Relaxed structures: YPtAu2

Films of YPtAu2 with (100) faces were cut to different thicknesses. Each has the bulk's composition, and bare surfaces. Indices refer to the conventional cell of the ordered crystal (I4/mmm). On the tetragonal axes of the simpler crystal in which Y and Pt aren't told apart, (100) is of the type {110}. The in-plane lattice was held at the bulk's, and all atoms relaxed.

YPtAu2 (I4/mmm), relaxed in PBEsol (VASP):
{"group": "I4/mmm", "cell": {"a": 4.065, "c": 8.802}, "sites": [["Au", "4d", 0, 0.5, 0.25], ["Pt", "2b", 0, 0, 0.5], ["Y", "2a", 0, 0, 0]]}

The (100) surface of YPtAu2 (I4/mmm), 4.1 Å film, relaxed in r2SCAN (VASP):
8
Lattice="8.8651 0 0 0 4.1183 0 0 0 15.0326" pbc="T T F"
Y 4.433 2.059 6.399
Au 2.098 0 6.493
Au 6.767 0 6.493
Pt 0 2.059 6.81
Pt 4.433 0 8.222
Au 2.335 2.059 8.54
Au 6.531 2.059 8.54
Y 0 0 8.633

The (100) surface of YPtAu2 (I4/mmm), 4.1 Å film, relaxed in PBEsol (VASP):
8
Lattice="8.8017 0 0 0 4.0652 0 0 0 15.0326" pbc="T T F"
Y 4.401 2.033 6.374
Au 2.049 0 6.533
Au 6.752 0 6.533
Pt 0 2.033 6.832
Pt 4.401 0 8.2
Au 2.351 2.033 8.5
Au 6.45 2.033 8.5
Y 0 0 8.658

The (100) surface of YPtAu2 (I4/mmm), 6.1 Å film, relaxed in r2SCAN (VASP):
12
Lattice="8.8651 0 0 0 4.1183 0 0 0 17.0652" pbc="T T F"
Au 2.173 0 6.439
Au 6.692 0 6.439
Y 4.433 2.059 6.461
Pt 0 2.059 6.572
Y 0 0 8.533
Pt 4.433 0 8.533
Au 2.272 2.059 8.533
Au 6.593 2.059 8.533
Pt 0 2.059 10.493
Au 2.173 0 10.626
Au 6.692 0 10.626
Y 4.433 2.059 10.604

The (100) surface of YPtAu2 (I4/mmm), 6.1 Å film, relaxed in PBEsol (VASP):
12
Lattice="8.8017 0 0 0 4.0652 0 0 0 17.0652" pbc="T T F"
Au 2.126 0 6.509
Au 6.676 0 6.509
Y 4.401 2.033 6.488
Pt 0 2.033 6.563
Y 0 0 8.533
Pt 4.401 0 8.533
Au 2.266 2.033 8.533
Au 6.535 2.033 8.533
Pt 0 2.033 10.502
Au 2.126 0 10.556
Au 6.676 0 10.556
Y 4.401 2.033 10.578

The (100) surface of YPtAu2 (I4/mmm), 8.1 Å film, relaxed in r2SCAN (VASP):
16
Lattice="8.8651 0 0 0 4.1183 0 0 0 19.0978" pbc="T T F"
Au 2.207 0 6.414
Au 6.659 0 6.414
Y 4.433 2.059 6.416
Pt 0 2.059 6.61
Pt 4.433 0 8.423
Y 0 0 8.488
Au 2.258 2.059 8.517
Au 6.607 2.059 8.517
Au 2.175 0 10.581
Au 6.69 0 10.581
Y 4.433 2.059 10.61
Pt 0 2.059 10.675
Pt 4.433 0 12.488
Y 0 0 12.681
Au 2.226 2.059 12.683
Au 6.639 2.059 12.683

The (100) surface of YPtAu2 (I4/mmm), 8.1 Å film, relaxed in PBEsol (VASP):
16
Lattice="8.8017 0 0 0 4.0652 0 0 0 19.0978" pbc="T T F"
Au 2.145 0 6.505
Au 6.657 0 6.505
Y 4.401 2.033 6.451
Pt 0 2.033 6.624
Pt 4.401 0 8.415
Y 0 0 8.522
Au 2.237 2.033 8.531
Au 6.565 2.033 8.531
Au 2.164 0 10.567
Au 6.637 0 10.567
Y 4.401 2.033 10.575
Pt 0 2.033 10.683
Pt 4.401 0 12.474
Y 0 0 12.647
Au 2.256 2.033 12.592
Au 6.545 2.033 12.592
